Computed properties of NbSiC2 (Cm)

This crystal was modelled from SiC (R3m) by relaxing it anew from the wurtzite structure, then replacing 50% of the Si by Nb in an ordered pattern.

How was it computed?
We optimised the atoms and lattice with plane-wave PBE in VASP, keeping the symmetry. For comparison we relaxed it with the machine-learned potential MACE-MPA-0.

Computing times, on virtual CPUs of a shared server
Method | k-points | One run
PBE (VASP) | 7×7×7 | not given
r2SCAN (Quantum ESPRESSO) | 7×7×7 | 13 min on 8 CPUs
MACE-MPA-0 | n/a | under 1 s on 1 CPU
One run is the wall time to compute the 12-atom cell from scratch, at fixed geometry with those k-points, plus any analysis of its bands, orbitals and charges, which differs between methods.

The density of states is a broadened average over interpolated bands, and can be 20% or more from the value at the Fermi level itself. The formation energy's elemental references include diamond-cubic C.

What does the calculation predict?
Method | Formation energy (eV/atom) | Volume per atom (Å³) | Bulk modulus (GPa) | Density of states within 0.4 eV of E_F (states/eV per atom)
PBE | 0.018 | 11.90 | n/a | 0.34
MACE-MPA-0 | 0.045 | 12.15 | 149 | n/a

It has no band gap in PBE, and the states at the Fermi level are mainly Nb d.

What is known of its stability?
At 0 K, MACE-MPA-0 finds no imaginary vibration in a supercell of 24 atoms.

Where are the atoms?
The crystal is monoclinic (Cm). Its primitive cell in POSCAR format:
NbSiC2
1.0
-0.0025 0.0014 -4.6885
5.1746 -2.9875 0.0068
0.0388 -5.9079 0.0034
C Si Nb
6 3 3
Direct
0.1026 0.9687 0.6667
0.0814 0.3361 0.0351
0.0814 0.7045 0.2983
0.5746 0.2978 0.6667
0.6032 0.6942 0.9693
0.6032 0.9968 0.3641
0.4975 0.9921 0.6667
0.0064 0.673 0.9935
0.0064 0.9998 0.3398
0.5627 0.3337 0.0022
0.5627 0.6692 0.3311
0.0678 0.3341 0.6667